Crystal record: FePtMn6 (P-6m2)

FePtMn6 was built from FePtNi6 (P-6m2) by replacing Ni by Mn.

Method
VASP relaxed the cell in PBEsol, with PBE PAW potentials (Mn_pv, Fe, Pt), a 500 eV cutoff, Gaussian smearing of 0.1 eV. A copy was also relaxed with the machine-learned potential PET-OMat-S.

Computing times, on virtual CPUs of a shared AMD EPYC server
Method | k-points | One run
PBEsol (VASP) | 9×9×9 | not given
r2SCAN (VASP) | 9×9×9 | not given
PET-OMat-S | n/a | under 1 s on 1 CPU
PBEsol+DMFT (w2dynamics) | 8×8×8 | 20 min on 8 CPUs
One run is the wall time to compute the 8-atom cell from scratch, at fixed geometry with those k-points, plus any analysis of its bands, orbitals and charges, which differs between methods. DMFT's k-points and times are for primitive cells, which can have fewer atoms, and one run covers its bands and all the iterations of its loop.

The properties listed below are for a state with no moment on Fe or Mn. The formation energy's elemental references include antiferromagnetic fcc Mn. The density of states is a broadened average over interpolated bands, and can be 20% or more from the value at the Fermi level itself.

Structure
The crystal is hexagonal (P-6m2). Its primitive cell in POSCAR format:
FePtMn6
1.0
5.0378 0 0
-2.5189 4.3628 0
0 0 3.9552
Fe Mn Pt
1 6 1
Direct
0 0 0
0.5113 0.4887 0
0.9774 0.4887 0
0.5113 0.0226 0
0.8288 0.1712 0.5
0.3425 0.1712 0.5
0.8288 0.6575 0.5
0.3333 0.6667 0.5

Stability
At 0 K, PET-OMat-S finds no imaginary vibration in a supercell of 64 atoms.

Properties
Property | Method and value
Formation energy (eV/atom) | PBEsol gives −0.102, PET-OMat-S gives −0.086
Volume per atom (Å³) | PBEsol gives 10.87, PET-OMat-S gives 11.47
Bulk modulus (GPa) | PET-OMat-S gives 89
Density of states within 0.4 eV of E_F (states/eV per atom) | PBEsol gives 1.15

It has no band gap in PBEsol, and the states at the Fermi level are mainly Mn d. Dynamical mean-field theory (PBEsol+DMFT in w2dynamics; U = 6.6 eV and J = 0.82 eV on Fe d; U = 6 eV and J = 0.76 eV on Mn d) describes the paramagnet at 600 K. Such results depend on U and J. The paramagnet is a Fermi liquid. It has a mass enhancement of 1.5 and no large unscreened d moment.